Tetragonal Sr2ZrRuO6 from first principles

Sr2ZrRuO6 was built from Sr2ZrTiO6 (P4/mmm; itself made from SrTiO3 by substitution) by replacing Ti by Ru.

Structure relaxed by PBE in our DFT code. Relaxed separately: the machine-learned potential SevenNet-0.

Computing times, on virtual CPUs of a shared Intel Xeon (Granite Rapids) server
Method | k-points | One run
PBE (our DFT code) | 7×7×4 | 35 s on 1 CPU
r2SCAN (our DFT code) | 7×7×4 | 3.5 min on 2 CPUs
HSE06 (our DFT code) | 4×4×2 | 4.4 min on 2 CPUs
SevenNet-0 | n/a | under 1 s on 1 CPU
One run is the wall time to compute the 10-atom cell from scratch, at fixed geometry with those k-points, plus any analysis of its bands, orbitals and charges, which differs between methods.

A machine-learned potential finds that this structure, once disturbed, distorts and gains at least 38 meV per atom. The density of states is a broadened average over interpolated bands, and can be 20% or more from the value at the Fermi level itself. PBE: This metal's phonons change too much with the k-mesh or smearing to give. Bulk Sr2ZrRuO6 was computed with parallel spins. At its relaxed geometry under PBE, the lower of two antiparallel starts ends within 15 meV per magnetic atom, so the true order is left open.

Formation energy (eV/atom): PBE gives −2.485, SevenNet-0 gives −2.484
Spin moment per atom (μB): PBE gives 0.20
Volume per atom (Å³): PBE gives 13.52, SevenNet-0 gives 13.78
Bulk modulus (GPa): PBE gives 158, SevenNet-0 gives 150
Density of states at E_F (states/eV per atom): PBE gives 0.26
Shear modulus (GPa): PBE gives 83, SevenNet-0 gives 68

It has no band gap in PBE, and the states at the Fermi level are mainly Ru d and O p. Local-orbital LDA in the program SIESTA disagrees on the density of states at E_F, giving 0.45 states/eV per atom.

At 0 K, PBE finds no imaginary vibration at the zone centre, though SevenNet-0 finds it unstable, with imaginary vibration at the zone centre (down to 79i cm⁻¹).

The crystal is tetragonal (P4/mmm). Its primitive cell in fractional coordinates:
a, b, c = 4.079, 4.079, 8.127 Å; α, β, γ = 90°, 90°, 90°
O 0.5 0.5 0.7573
O 0.5 0 0.5
O 0 0.5 0.5
O 0.5 0.5 0.2427
O 0.5 0 0
O 0 0.5 0
Ru 0.5 0.5 0
Sr 0 0 0.7614
Sr 0 0 0.2386
Zr 0.5 0.5 0.5